Magnetic moments of LuMo2Fe10 (Immm)

The starting structure is Materials Project mp-1222535.

VASP relaxed the atoms and the lattice in PBE, with PBE PAW potentials (Fe_pv, Mo_pv, Lu_3), a 520 eV cutoff, Gaussian smearing of 0.1 eV and 6×6×6 k-points along the computed cell's own vectors. The spins are collinear and spin–orbit coupling is left out, so no moment has an orbital part. An atom's moment is the part within a sphere round it, so the atoms' moments needn't add up to the cell's. In a test, such moments on V to Ni lay typically 0.2 to 0.4 μB from measured ordered moments. In a test, a search of spin orders like the one below ended with antiparallel spins for three in four known antiferromagnets, and with parallel ones for seven in eight ferromagnets.

Computing times, on virtual CPUs of a shared Intel Xeon server
Method | k-points | Work | Runs | Total CPU time
PBE (VASP) | 6×6×6 | 1 cell of 13 atoms, relaxed | 6 | 12 h
A total includes any relaxation, mostly from another method's geometry, and further runs for band edges, spin states, other properties or references, whose cells and meshes can differ.

The PBE formation energy is against the pure elements, each relaxed by the same method, and has no fitted corrections. In a test on known compounds, such values lay typically 0.05 eV per atom from measured enthalpies, and over 0.18 in one case of ten. It doesn't show whether the crystal is stable against other compounds.

The crystal is orthorhombic, Immm (No. 71), with a = 4.713 Å, b = 8.466 Å, c = 8.524 Å. These and the sites are of the conventional cell, and the computed one has 13 atoms.

Element | Site | Position | Spin moment in PBE (μB)
Fe | 8k | 1/4, 1/4, 1/4 | 1.69
Fe | 4h | 1/2, 0.2162, 0 | 2.09
Fe | 4j | 1/2, 0, 0.2250 | 1.89
Fe | 4g | 0, 0.3569, 0 | 2.46
Mo | 4i | 0, 0, 0.3568 | −0.49
Lu | 2a | 0, 0, 0 | −0.27

Property | Method and value
Net spin moment of the 13-atom cell | PBE gives 18.12 μB
Formation energy | PBE gives −0.023 eV/atom
Volume | PBE gives 13.08 Å³ per atom

In PBE the state given has antiparallel spins that don't cancel, and no gap or one of under 0.1 eV. Its spins started with sizes of 3 μB on Fe. The crystal was first relaxed from a start with parallel spins, and two other patterns of signs were then tried at that geometry. The first state is the one given. The nearest other had antiparallel spins that don't cancel, with a net moment of 14.54 μB for this cell, and lay 48 meV per atom of Fe above it. An order that wasn't tried may lie lower. The relaxation kept the symmetry of the atoms and their starting spins. Any distortions of under 0.02 Å were then averaged out.